Pt4Co4Si3Ge (Pm)

The starting structure is that of Co2Si (Pnma), with 1/4 of the Si replaced by Ge and 1/2 of the Co replaced by Pt in one ordered arrangement.

Our DFT code relaxed the cell in r2SCAN, with our DFT code's soft PAW datasets, plane waves to 500 eV, Gaussian smearing of 0.1 eV. That geometry also served for the hybrid HSE06 (our DFT code). A copy was also relaxed with PBEsol (our DFT code).

Computing times, on virtual CPUs of a shared AMD EPYC server
Method | k-points | One run
r2SCAN (our DFT code) | 6×8×4 | 2.9 min on 2 CPUs
r2SCAN (VASP) | 6×8×4 | not given
PBEsol (our DFT code) | 6×8×4 | 2.3 min on 2 CPUs
r2SCAN (our DFT code, second run) | 6×8×4 | 1.9 min on 2 CPUs
HSE06 (our DFT code) | 6×8×4 | 3.6 min on 12 CPUs
PBEsol+DMFT (w2dynamics) | 10×6×4 | not given
One run is the wall time to compute the 12-atom cell from scratch, at fixed geometry with those k-points, plus any analysis of its bands, orbitals and charges, which differs between methods. DMFT's k-points and times are for primitive cells, which can have fewer atoms, and one run covers its bands and all the iterations of its loop.

r2SCAN tends to overstate a metal's moments. HSE06 tends to make a metal's bands too wide and its moments too large, so a GGA is often nearer to measurement. The density of states is a broadened average over interpolated bands, and can be 20% or more from the value at the Fermi level itself. Bulk Pt4Co4Si3Ge was computed with parallel spins. At its relaxed geometry under PBEsol, the lower of two antiparallel starts ends within 15 meV per magnetic atom, so the true order is left open. That test may not hold for r2SCAN, which finds much larger moments.

The crystal is monoclinic (Pm). Its primitive cell in POSCAR format:
Pt4Co4Si3Ge
1.0
5.2938 0 0.0267
0 3.8485 0
0.0385 0 7.5974
Si Co Ge Pt
3 4 1 4
Direct
0.2402 0 0.1409
0.8028 0.5 0.88
0.2916 0.5 0.6001
0.1823 0 0.447
0.5213 0 0.7077
0.4542 0.5 0.2999
0.0384 0 0.7779
0.672 0 0.3968
0.8324 0.5 0.5682
0.3157 0.5 0.9253
0.6734 0 0.0503
0.9757 0.5 0.206

Property | Method and value
Formation energy (eV/atom) | r2SCAN gives −0.357, PBEsol gives −0.454
Spin moment per atom (μB) | r2SCAN gives 0.36, HSE06 gives 0.45, PBEsol gives 0.17
Volume per atom (Å³) | r2SCAN gives 12.90, PBEsol gives 12.58
Density of states within 0.4 eV of E_F (states/eV per atom) | r2SCAN gives 0.43, HSE06 gives 0.22, PBEsol gives 0.67

It has no band gap in r2SCAN. It has none in HSE06 either. Dynamical mean-field theory (PBEsol+DMFT in w2dynamics; U = 7.3 eV and J = 0.88 eV on Co d) describes the paramagnet at 600 K. Such results depend on U and J. The paramagnet is a Fermi liquid. It has a mass enhancement of 1.8 and no large unscreened d moment.

At 0 K, the machine-learned potential PET-OMat-S finds no imaginary vibration in a supercell of 48 atoms.